Relaxed structures: TiNb2MoN4

In TiNb2MoN4, every Mo atom was replaced by V, Ru or W. Each began in the structure of TiNb2MoN4, and the atoms and the lattice relaxed within its symmetry.

TiNb2MoN4 (Pmm2), relaxed in r2SCAN (our DFT code):
{"group": "Pmm2", "cell": {"a": 2.927, "b": 5.487, "c": 5.066}, "sites": [["Mo", "1a", 0, 0, 0.3356], ["N", "2g", 0, 0.2438, 0.9992], ["N", "2h", 0.5, 0.2436, 0.4998], ["Nb", "1b", 0, 0.5, 0.6691], ["Nb", "1d", 0.5, 0.5, 0.1656], ["Ti", "1c", 0.5, 0, 0.8316]]}

TiNb2MoN4 (Pmm2), relaxed in rVV10 (VASP):
{"group": "Pmm2", "cell": {"a": 2.971, "b": 5.57, "c": 5.144}, "sites": [["Mo", "1a", 0, 0, 0.3351], ["N", "2g", 0, 0.2418, 0.9994], ["N", "2h", 0.5, 0.2414, 0.4996], ["Nb", "1b", 0, 0.5, 0.6692], ["Nb", "1d", 0.5, 0.5, 0.1656], ["Ti", "1c", 0.5, 0, 0.8321]]}

TiNb2MoN4 (Pmm2), relaxed in mBEEF (VASP):
{"group": "Pmm2", "cell": {"a": 2.917, "b": 5.46, "c": 5.048}, "sites": [["Mo", "1a", 0, 0, 0.3358], ["N", "2g", 0, 0.2448, 0.9993], ["N", "2h", 0.5, 0.2442, 0.4993], ["Nb", "1b", 0, 0.5, 0.6689], ["Nb", "1d", 0.5, 0.5, 0.1655], ["Ti", "1c", 0.5, 0, 0.8327]]}

TiNb2MoN4 (Pmm2), relaxed in r2SCAN+SOC (our DFT code):
{"group": "Pmm2", "cell": {"a": 2.927, "b": 5.487, "c": 5.066}, "sites": [["Mo", "1a", 0, 0, 0.3356], ["N", "2g", 0, 0.2439, 0.9992], ["N", "2h", 0.5, 0.2436, 0.4998], ["Nb", "1b", 0, 0.5, 0.6691], ["Nb", "1d", 0.5, 0.5, 0.1656], ["Ti", "1c", 0.5, 0, 0.8317]]}

TiNb2MoN4 (Pmm2), relaxed in HSE06 (our DFT code):
{"group": "Pmm2", "cell": {"a": 2.906, "b": 5.454, "c": 5.032}, "sites": [["Mo", "1a", 0, 0, 0.336], ["N", "2g", 0, 0.2437, 0.9988], ["N", "2h", 0.5, 0.2434, 0.5003], ["Nb", "1b", 0, 0.5, 0.6693], ["Nb", "1d", 0.5, 0.5, 0.1656], ["Ti", "1c", 0.5, 0, 0.8309]]}

TiNb2MoN4 (Pmm2), relaxed in HISS (our DFT code):
{"group": "Pmm2", "cell": {"a": 2.894, "b": 5.447, "c": 5.015}, "sites": [["Mo", "1a", 0, 0, 0.3362], ["N", "2g", 0, 0.2436, 0.9982], ["N", "2h", 0.5, 0.2432, 0.501], ["Nb", "1b", 0, 0.5, 0.6695], ["Nb", "1d", 0.5, 0.5, 0.1657], ["Ti", "1c", 0.5, 0, 0.8303]]}

TiNb2MoN4 (Pmm2), relaxed in rev-vdW-DF2 (CP2K):
{"group": "Pmm2", "cell": {"a": 2.941, "b": 5.488, "c": 5.091}, "sites": [["Mo", "1a", 0, 0, 0.3346], ["N", "2g", 0, 0.2435, 0.9992], ["N", "2h", 0.5, 0.2436, 0.5], ["Nb", "1b", 0, 0.5, 0.6693], ["Nb", "1d", 0.5, 0.5, 0.1657], ["Ti", "1c", 0.5, 0, 0.832]]}

TiNb2VN4 (Pmm2), relaxed in PBEsol (our DFT code):
{"group": "Pmm2", "cell": {"a": 2.903, "b": 5.289, "c": 5.032}, "sites": [["N", "2g", 0, 0.242, 0.0029], ["N", "2h", 0.5, 0.2401, 0.4966], ["Nb", "1b", 0, 0.5, 0.6661], ["Nb", "1d", 0.5, 0.5, 0.1675], ["Ti", "1c", 0.5, 0, 0.8329], ["V", "1a", 0, 0, 0.3346]]}

TiNb2VN4 (Pmm2), relaxed in rVV10 (VASP):
{"group": "Pmm2", "cell": {"a": 2.962, "b": 5.429, "c": 5.135}, "sites": [["N", "2g", 0, 0.2401, 0.0023], ["N", "2h", 0.5, 0.2385, 0.4971], ["Nb", "1b", 0, 0.5, 0.666], ["Nb", "1d", 0.5, 0.5, 0.1675], ["Ti", "1c", 0.5, 0, 0.8327], ["V", "1a", 0, 0, 0.335]]}

TiNb2VN4 (Pmm2), relaxed in mBEEF (VASP):
{"group": "Pmm2", "cell": {"a": 2.909, "b": 5.324, "c": 5.042}, "sites": [["N", "2g", 0, 0.2435, 0.0014], ["N", "2h", 0.5, 0.2424, 0.4973], ["Nb", "1b", 0, 0.5, 0.6651], ["Nb", "1d", 0.5, 0.5, 0.1669], ["Ti", "1c", 0.5, 0, 0.8334], ["V", "1a", 0, 0, 0.3372]]}

TiNb2VN4 (Pmm2), relaxed in r2SCAN+SOC (our DFT code):
{"group": "Pmm2", "cell": {"a": 2.918, "b": 5.343, "c": 5.057}, "sites": [["N", "2g", 0, 0.2422, 0.0022], ["N", "2h", 0.5, 0.2406, 0.4972], ["Nb", "1b", 0, 0.5, 0.6659], ["Nb", "1d", 0.5, 0.5, 0.1676], ["Ti", "1c", 0.5, 0, 0.8321], ["V", "1a", 0, 0, 0.3357]]}

TiNb2VN4 (Pmm2), relaxed in HSE06 (our DFT code):
{"group": "Pmm2", "cell": {"a": 2.903, "b": 5.306, "c": 5.023}, "sites": [["N", "2g", 0, 0.2427, 0.0012], ["N", "2h", 0.5, 0.2408, 0.4976], ["Nb", "1b", 0, 0.5, 0.6644], ["Nb", "1d", 0.5, 0.5, 0.1665], ["Ti", "1c", 0.5, 0, 0.8331], ["V", "1a", 0, 0, 0.3384]]}

TiNb2VN4 (Pmm2), relaxed in HISS (our DFT code):
{"group": "Pmm2", "cell": {"a": 2.898, "b": 5.301, "c": 5.01}, "sites": [["N", "2g", 0, 0.2428, 0], ["N", "2h", 0.5, 0.2415, 0.4992], ["Nb", "1b", 0, 0.5, 0.6653], ["Nb", "1d", 0.5, 0.5, 0.167], ["Ti", "1c", 0.5, 0, 0.8277], ["V", "1a", 0, 0, 0.3415]]}

TiNb2RuN4 (Pmm2), unstable to distortion according to a learned potential, relaxed in PBEsol (our DFT code):
{"group": "Pmm2", "cell": {"a": 2.879, "b": 5.427, "c": 5.441}, "sites": [["N", "2g", 0, 0.2595, 0.9726], ["N", "2h", 0.5, 0.2729, 0.4597], ["Nb", "1b", 0, 0.5, 0.6418], ["Nb", "1d", 0.5, 0.5, 0.1373], ["Ru", "1a", 0, 0, 0.4746], ["Ti", "1c", 0.5, 0, 0.8817]]}

TiNb2RuN4 (Pmm2), unstable to distortion according to a learned potential, relaxed in rVV10 (VASP):
{"group": "Pmm2", "cell": {"a": 2.929, "b": 5.561, "c": 5.587}, "sites": [["N", "2g", 0, 0.258, 0.9715], ["N", "2h", 0.5, 0.2724, 0.4565], ["Nb", "1b", 0, 0.5, 0.6408], ["Nb", "1d", 0.5, 0.5, 0.1365], ["Ru", "1a", 0, 0, 0.4802], ["Ti", "1c", 0.5, 0, 0.8866]]}

TiNb2RuN4 (Pmm2), unstable to distortion according to a learned potential, relaxed in mBEEF (VASP):
{"group": "Pmm2", "cell": {"a": 2.874, "b": 5.451, "c": 5.483}, "sites": [["N", "2g", 0, 0.2598, 0.9728], ["N", "2h", 0.5, 0.2742, 0.4581], ["Nb", "1b", 0, 0.5, 0.6399], ["Nb", "1d", 0.5, 0.5, 0.1372], ["Ru", "1a", 0, 0, 0.4792], ["Ti", "1c", 0.5, 0, 0.8817]]}

TiNb2RuN4 (Pmm2), unstable to distortion according to a learned potential, relaxed in r2SCAN+SOC (our DFT code):
{"group": "Pmm2", "cell": {"a": 2.89, "b": 5.472, "c": 5.484}, "sites": [["N", "2g", 0, 0.2589, 0.9724], ["N", "2h", 0.5, 0.2736, 0.4595], ["Nb", "1b", 0, 0.5, 0.641], ["Nb", "1d", 0.5, 0.5, 0.138], ["Ru", "1a", 0, 0, 0.477], ["Ti", "1c", 0.5, 0, 0.8802]]}

TiNb2RuN4 (Pmm2), unstable to distortion according to a learned potential, relaxed in HSE06 (our DFT code):
{"group": "Pmm2", "cell": {"a": 2.871, "b": 5.434, "c": 5.459}, "sites": [["N", "2g", 0, 0.2584, 0.9725], ["N", "2h", 0.5, 0.2742, 0.4593], ["Nb", "1b", 0, 0.5, 0.6391], ["Nb", "1d", 0.5, 0.5, 0.1388], ["Ru", "1a", 0, 0, 0.4775], ["Ti", "1c", 0.5, 0, 0.8809]]}

TiNb2RuN4 (Pmm2), unstable to distortion according to a learned potential, relaxed in HISS (our DFT code):
{"group": "Pmm2", "cell": {"a": 2.864, "b": 5.424, "c": 5.431}, "sites": [["N", "2g", 0, 0.2572, 0.9721], ["N", "2h", 0.5, 0.274, 0.4613], ["Nb", "1b", 0, 0.5, 0.6384], ["Nb", "1d", 0.5, 0.5, 0.14], ["Ru", "1a", 0, 0, 0.4755], ["Ti", "1c", 0.5, 0, 0.8794]]}

TiNb2WN4 (Pmm2), relaxed in PBEsol (our DFT code):
{"group": "Pmm2", "cell": {"a": 2.91, "b": 5.449, "c": 5.042}, "sites": [["N", "2g", 0, 0.2438, 0.0017], ["N", "2h", 0.5, 0.2422, 0.4978], ["Nb", "1b", 0, 0.5, 0.6698], ["Nb", "1d", 0.5, 0.5, 0.1656], ["Ti", "1c", 0.5, 0, 0.8327], ["W", "1a", 0, 0, 0.3328]]}

TiNb2WN4 (Pmm2), relaxed in rVV10 (VASP):
{"group": "Pmm2", "cell": {"a": 2.963, "b": 5.602, "c": 5.138}, "sites": [["N", "2g", 0, 0.2417, 0.0018], ["N", "2h", 0.5, 0.2397, 0.4976], ["Nb", "1b", 0, 0.5, 0.67], ["Nb", "1d", 0.5, 0.5, 0.1655], ["Ti", "1c", 0.5, 0, 0.8327], ["W", "1a", 0, 0, 0.3329]]}

TiNb2WN4 (Pmm2), relaxed in mBEEF (VASP):
{"group": "Pmm2", "cell": {"a": 2.908, "b": 5.488, "c": 5.039}, "sites": [["N", "2g", 0, 0.2447, 0.0024], ["N", "2h", 0.5, 0.2421, 0.4966], ["Nb", "1b", 0, 0.5, 0.6695], ["Nb", "1d", 0.5, 0.5, 0.1653], ["Ti", "1c", 0.5, 0, 0.8336], ["W", "1a", 0, 0, 0.3336]]}

TiNb2WN4 (Pmm2), relaxed in r2SCAN+SOC (our DFT code):
{"group": "Pmm2", "cell": {"a": 2.919, "b": 5.515, "c": 5.06}, "sites": [["N", "2g", 0, 0.2438, 0.002], ["N", "2h", 0.5, 0.2418, 0.4975], ["Nb", "1b", 0, 0.5, 0.6698], ["Nb", "1d", 0.5, 0.5, 0.1654], ["Ti", "1c", 0.5, 0, 0.8324], ["W", "1a", 0, 0, 0.3334]]}

TiNb2WN4 (Pmm2), relaxed in HSE06 (our DFT code):
{"group": "Pmm2", "cell": {"a": 2.902, "b": 5.484, "c": 5.028}, "sites": [["N", "2g", 0, 0.2442, 0.0014], ["N", "2h", 0.5, 0.2423, 0.4982], ["Nb", "1b", 0, 0.5, 0.6695], ["Nb", "1d", 0.5, 0.5, 0.1652], ["Ti", "1c", 0.5, 0, 0.8321], ["W", "1a", 0, 0, 0.334]]}

TiNb2WN4 (Pmm2), relaxed in HISS (our DFT code):
{"group": "Pmm2", "cell": {"a": 2.889, "b": 5.478, "c": 5.009}, "sites": [["N", "2g", 0, 0.2443, 0.0014], ["N", "2h", 0.5, 0.2422, 0.4983], ["Nb", "1b", 0, 0.5, 0.6697], ["Nb", "1d", 0.5, 0.5, 0.1653], ["Ti", "1c", 0.5, 0, 0.8316], ["W", "1a", 0, 0, 0.3341]]}

TiNb2WN4 (Pmm2), relaxed in rev-vdW-DF2 (CP2K):
{"group": "Pmm2", "cell": {"a": 2.929, "b": 5.508, "c": 5.08}, "sites": [["N", "2g", 0, 0.2427, 0.0026], ["N", "2h", 0.5, 0.2404, 0.4969], ["Nb", "1b", 0, 0.5, 0.67], ["Nb", "1d", 0.5, 0.5, 0.1659], ["Ti", "1c", 0.5, 0, 0.8327], ["W", "1a", 0, 0, 0.3323]]}
